Relaxed structures: AlGe

In AlGe, every Al atom was replaced by Zn, Ga or Sn. Each began in the structure of AlGe, and the atoms and the lattice relaxed within its symmetry.

AlGe (Cmc21), relaxed in r2SCAN (our DFT code):
{"group": "Cmc2_1", "cell": {"a": 3.007, "b": 7.941, "c": 7.232}, "sites": [["Al", "4a", 0, 0.1484, 0.0004], ["Ge", "4a", 0, 0.1298, 0.6573]]}

AlGe (Cmc21), relaxed in PBEsol (our DFT code):
{"group": "Cmc2_1", "cell": {"a": 2.974, "b": 7.947, "c": 7.236}, "sites": [["Al", "4a", 0, 0.1509, 0], ["Ge", "4a", 0, 0.1266, 0.6577]]}

AlGe (Cmc21), relaxed in LDA (CP2K):
{"group": "Cmc2_1", "cell": {"a": 2.96, "b": 7.85, "c": 7.149}, "sites": [["Al", "4a", 0, 0.1492, 0.0002], ["Ge", "4a", 0, 0.1287, 0.6575]]}

ZnGe (Cmc21), unstable to distortion according to a learned potential, relaxed in r2SCAN (our DFT code):
{"group": "Cmc2_1", "cell": {"a": 2.675, "b": 8.331, "c": 7.183}, "sites": [["Ge", "4a", 0, 0.115, 0.6566], ["Zn", "4a", 0, 0.1522, 0.0011]]}

ZnGe (Cmc21), unstable to distortion according to a learned potential, relaxed in PBEsol (our DFT code):
{"group": "Cmc2_1", "cell": {"a": 2.662, "b": 8.307, "c": 7.122}, "sites": [["Ge", "4a", 0, 0.1082, 0.657], ["Zn", "4a", 0, 0.1591, 0.0007]]}

ZnGe (Cmc21), unstable to distortion according to a learned potential, relaxed in LDA (CP2K):
{"group": "Cmc2_1", "cell": {"a": 2.642, "b": 8.208, "c": 7.04}, "sites": [["Ge", "4a", 0, 0.1113, 0.6563], ["Zn", "4a", 0, 0.1562, 0.0014]]}

GaGe (Cmc21), relaxed in r2SCAN (our DFT code) (doubtful: two programs disagree under PBEsol):
{"group": "Cmc2_1", "cell": {"a": 3.029, "b": 7.84, "c": 7.173}, "sites": [["Ga", "4a", 0, 0.1417, 0.0001], ["Ge", "4a", 0, 0.1368, 0.6576]]}

GaGe (Cmc21), relaxed in PBEsol (our DFT code) (doubtful: two programs disagree under PBEsol):
{"group": "Cmc2_1", "cell": {"a": 2.988, "b": 7.854, "c": 7.192}, "sites": [["Ga", "4a", 0, 0.1415, 0.9995], ["Ge", "4a", 0, 0.1358, 0.6582]]}

GaGe (Cmc21), relaxed in LDA (CP2K):
{"group": "Cmc2_1", "cell": {"a": 2.986, "b": 7.742, "c": 7.093}, "sites": [["Ga", "4a", 0, 0.1418, 0.9998], ["Ge", "4a", 0, 0.1366, 0.6579]]}

SnGe (Cmc21), unstable to distortion according to a learned potential, relaxed in r2SCAN (our DFT code) (doubtful: two programs disagree under PBEsol):
{"group": "Cmc2_1", "cell": {"a": 3.212, "b": 8.055, "c": 8.67}, "sites": [["Ge", "4a", 0, 0.1453, 0.6643], ["Sn", "4a", 0, 0.1377, 0.9934]]}

SnGe (Cmc21), unstable to distortion according to a learned potential, relaxed in PBEsol (our DFT code) (doubtful: two programs disagree under PBEsol):
{"group": "Cmc2_1", "cell": {"a": 3.063, "b": 8.03, "c": 8.822}, "sites": [["Ge", "4a", 0, 0.1467, 0.6681], ["Sn", "4a", 0, 0.1293, 0.9896]]}

SnGe (Cmc21), unstable to distortion according to a learned potential, relaxed in LDA (CP2K):
{"group": "Cmc2_1", "cell": {"a": 3.088, "b": 7.913, "c": 8.628}, "sites": [["Ge", "4a", 0, 0.1474, 0.6668], ["Sn", "4a", 0, 0.1301, 0.9909]]}

SnGe (Cmcm), held on the lattice of AlGe, relaxed in r2SCAN (our DFT code):
{"group": "Cmcm", "cell": {"a": 3.007, "b": 7.941, "c": 7.233}, "sites": [["Ge", "4a", 0, 0, 0], ["Sn", "4c", 0, 0.2717, 0.75]]}

SnGe (Cmcm), held on the lattice of AlGe, relaxed in PBEsol (our DFT code):
{"group": "Cmcm", "cell": {"a": 2.974, "b": 7.947, "c": 7.236}, "sites": [["Ge", "4a", 0, 0, 0], ["Sn", "4c", 0, 0.271, 0.75]]}

SnGe (Cmcm), held on the lattice of AlGe, relaxed in LDA (CP2K):
{"group": "Cmcm", "cell": {"a": 2.96, "b": 7.85, "c": 7.149}, "sites": [["Ge", "4a", 0, 0, 0], ["Sn", "4c", 0, 0.2696, 0.75]]}
